Relaxed structures: BaMgAuGa2

Films of BaMgAuGa2 were cut with (010) or (100) faces. Each has the bulk's composition, and bare surfaces. Indices refer to the conventional cell of the ordered crystal (Imm2). On the tetragonal axes of the simpler crystal in which Ga and Au aren't told apart, (010) is of the type {100} and (100) is of the type {100}. The in-plane lattice was held at the bulk's, and all atoms relaxed.

The (010) surface of BaMgAuGa2 (Imm2), 11.4 Å film, relaxed in r2SCAN:
25
Lattice="11.4714 0 0 0 4.4565 0 0 0 22.1574" pbc="T T F"
Ba 5.973 2.228 6.367
Ga 9.987 2.228 6.41
Mg 2.702 0 6.527
Ga 8.747 0 6.635
Au 1.143 2.228 6.686
Ga 4.498 0 8.653
Ba 0.024 0 8.836
Au 7.11 0 8.764
Ga 2.974 2.228 8.793
Mg 8.647 2.228 8.877
Mg 2.99 0 11.079
Ga 8.653 0 11.079
Au 1.451 2.228 11.079
Ba 5.764 2.228 11.079
Ga 10.232 2.228 11.079
Ba 0.024 0 13.321
Mg 8.647 2.228 13.281
Au 7.11 0 13.393
Ga 2.974 2.228 13.364
Ga 4.498 0 13.505
Ga 8.747 0 15.522
Au 1.143 2.228 15.471
Mg 2.702 0 15.631
Ga 9.987 2.228 15.748
Ba 5.973 2.228 15.791

The (010) surface of BaMgAuGa2 (Imm2), 11.4 Å film, relaxed in PBEsol:
25
Lattice="11.2873 0 0 0 4.4544 0 0 0 22.1574" pbc="T T F"
Ba 5.864 2.227 6.441
Ga 9.837 2.227 6.418
Mg 2.653 0 6.543
Ga 8.586 0 6.66
Au 1.126 2.227 6.758
Ga 4.443 0 8.671
Au 7.011 0 8.802
Ga 2.918 2.227 8.816
Ba 0.012 0 8.854
Mg 8.517 2.227 8.887
Mg 2.939 0 11.079
Ga 8.509 0 11.079
Au 1.433 2.227 11.079
Ba 5.661 2.227 11.079
Ga 10.099 2.227 11.079
Ba 0.012 0 13.304
Ga 2.918 2.227 13.342
Mg 8.517 2.227 13.27
Au 7.011 0 13.356
Ga 4.443 0 13.486
Au 1.126 2.227 15.4
Ga 8.586 0 15.497
Mg 2.653 0 15.614
Ba 5.864 2.227 15.716
Ga 9.837 2.227 15.74

The (100) surface of BaMgAuGa2 (Imm2), 11.1 Å film, relaxed in r2SCAN:
25
Lattice="4.6262 0 0 0 11.4714 0 0 0 21.9065" pbc="T T F"
Ba 2.313 5.533 6.432
Mg 0 8.786 6.493
Au 2.313 1.462 6.64
Ga 0 2.778 6.606
Ga 2.313 10.314 6.597
Au 0 7.108 8.615
Ga 0 4.458 8.712
Ga 2.313 8.607 8.669
Ba 0 0.009 8.789
Mg 2.313 2.943 8.852
Au 2.313 1.25 10.953
Ga 0 3.013 10.953
Ba 2.313 5.841 10.953
Mg 0 8.552 10.953
Ga 2.313 10.051 10.953
Ba 0 0.009 13.117
Mg 2.313 2.943 13.055
Ga 0 4.458 13.195
Ga 2.313 8.607 13.238
Au 0 7.108 13.291
Au 2.313 1.462 15.267
Ga 0 2.778 15.301
Ga 2.313 10.314 15.31
Mg 0 8.786 15.413
Ba 2.313 5.533 15.475

The (100) surface of BaMgAuGa2 (Imm2), 11.1 Å film, relaxed in PBEsol:
25
Lattice="4.579 0 0 0 11.2873 0 0 0 21.9065" pbc="T T F"
Ba 2.29 5.446 6.453
Mg 0 8.622 6.452
Au 2.29 1.472 6.595
Ga 0 2.739 6.589
Ga 2.29 10.184 6.601
Au 0 7.001 8.607
Ga 0 4.404 8.719
Ga 2.29 8.449 8.688
Mg 2.29 2.878 8.841
Ba 0 11.282 8.789
Au 2.29 1.243 10.953
Ga 0 2.925 10.953
Ba 2.29 5.709 10.953
Mg 0 8.397 10.953
Ga 2.29 9.915 10.953
Mg 2.29 2.878 13.066
Ba 0 11.282 13.118
Ga 0 4.404 13.187
Ga 2.29 8.449 13.218
Au 0 7.001 13.3
Au 2.29 1.472 15.312
Ga 0 2.739 15.318
Ga 2.29 10.184 15.305
Ba 2.29 5.446 15.453
Mg 0 8.622 15.455
